TiTaSn (I4/mmm)

The starting structure is a calculated one from the Alexandria database (agm001001965).

r2SCAN: meta-GGA DFT (our DFT code), gave the structure
HSE06: hybrid DFT (our DFT code), at the r2SCAN geometry
PBEsol: plane-wave DFT (Quantum ESPRESSO), relaxed for itself
PET-OMAD-S: machine-learned potential, relaxed for itself

Computing times, on virtual CPUs of a shared AMD EPYC server
Method | k-points | One run
r2SCAN (our DFT code) | 10×10×10 | 71 s on 1 CPU
r2SCAN (VASP) | 10×10×10 | not given
PBEsol (Quantum ESPRESSO) | 10×10×10 | not given
TASK (VASP) | 10×10×10 | not given
r2SCAN+SOC (our DFT code) | 10×10×10 | 1.9 min on 4 CPUs
HSE06 (our DFT code) | 10×10×10 | 31 s on 16 CPUs
PET-OMAD-S | n/a | under 1 s on 1 CPU
PBEsol+DMFT (w2dynamics) | 10×10×10 | not given
One run is the wall time to compute the 6-atom cell from scratch, at fixed geometry with those k-points, plus any analysis of its bands, orbitals and charges, which differs between methods. DMFT's k-points and times are for primitive cells, which can have fewer atoms, and one run covers its bands and all the iterations of its loop.

HSE06 tends to make a metal's bands too wide and its moments too large, so a GGA is often nearer to measurement. The density of states is a broadened average over interpolated bands, and can be 20% or more from the value at the Fermi level itself.

data_TiTaSn
_symmetry_space_group_name_H-M 'I4/mmm'
_symmetry_Int_Tables_number 139
_cell_length_a 3.985
_cell_length_b 3.985
_cell_length_c 14.718
_cell_angle_alpha 90
_cell_angle_beta 90
_cell_angle_gamma 90
loop_
_atom_site_label
_atom_site_fract_x
_atom_site_fract_y
_atom_site_fract_z
Ti1 0 0 0.1613
Sn1 0 0 0.3523
Ta1 0 0.5 0

Property | Method and value
Formation energy (eV/atom) | r2SCAN gives −0.236, PBEsol gives −0.248, PET-OMAD-S gives −0.263
Volume per atom (Å³) | r2SCAN gives 19.48, PBEsol gives 19.00, PET-OMAD-S gives 19.06
Bulk modulus (GPa) | PET-OMAD-S gives 120
Density of states at E_F (states/eV per atom) | r2SCAN gives 0.56, HSE06 gives 0.42, PBEsol gives 0.65
Highest phonon at Γ (cm⁻¹) | PET-OMAD-S gives 259

It has no band gap in r2SCAN, and the states at the Fermi level are mainly Ti d and Ta d. It has none in HSE06 either. Dynamical mean-field theory (PBEsol+DMFT in w2dynamics; U = 3.7 eV and J = 0.57 eV on Ti d) describes the paramagnet at 600 K. Such results depend on U and J. The paramagnet is a Fermi liquid. It has a mass enhancement of 1.1 and no large unscreened d moment.

At 0 K, rVV10 in our DFT code finds almost no stiffness against one strain.